Monoclinic Al2Ga2SbBi3 from first principles

This crystal was modelled from In2Ga2SbBi3 (Pm; itself made from InBi by substitution) by replacing In by Al.

Method
VASP relaxed the cell in PBEsol, with PBE PAW potentials (Al, Ga_d, Sb, Bi_d), a 450 eV cutoff, Gaussian smearing of 0.1 eV. A copy was also relaxed with the machine-learned potential MACE-MPA-0.

Computing times, on virtual CPUs of a shared server
Method | k-points | One run
PBEsol (VASP) | 9×9×4 | 2.9 min on 2 CPUs
MACE-MPA-0 | n/a | under 1 s on 1 CPU
One run is the wall time to compute the 8-atom cell from scratch, at fixed geometry with those k-points, plus any analysis of its bands, orbitals and charges, which differs between methods.

The cell's proportions changed by 28% as it relaxed. The density of states is a broadened average over interpolated bands, and can be 20% or more from the value at the Fermi level itself. In a related crystal, the density of states at E_F still moved on a denser k-mesh.

Structure
The crystal is monoclinic, Pm (No. 6), with a = 5.537 Å, b = 4.366 Å, c = 8.766 Å, β = 90.7°. Its sites are Ga 1b (0.998, 1/2, 0.252), 1a (0.004, 0, 0.997); Al 1b (0.996, 1/2, 0.753), 1a (0.994, 0, 0.497); Sb 1b (0.679, 1/2, 0.502); Bi 1b (0.660, 1/2, 0.002), 1a (0.335, 0, 0.253), 1a (0.335, 0, 0.744).

Properties
Formation energy (eV/atom): PBEsol gives 0.073, MACE-MPA-0 gives 0.034
Volume per atom (Å³): PBEsol gives 26.49, MACE-MPA-0 gives 30.85
Bulk modulus (GPa): MACE-MPA-0 gives 14
Density of states at E_F (states/eV per atom): PBEsol gives 0.31

It has no band gap in PBEsol.

Stability
At 0 K, MACE-MPA-0 finds no imaginary vibration in a supercell of 32 atoms. In PBEsol it is unstable against its elements.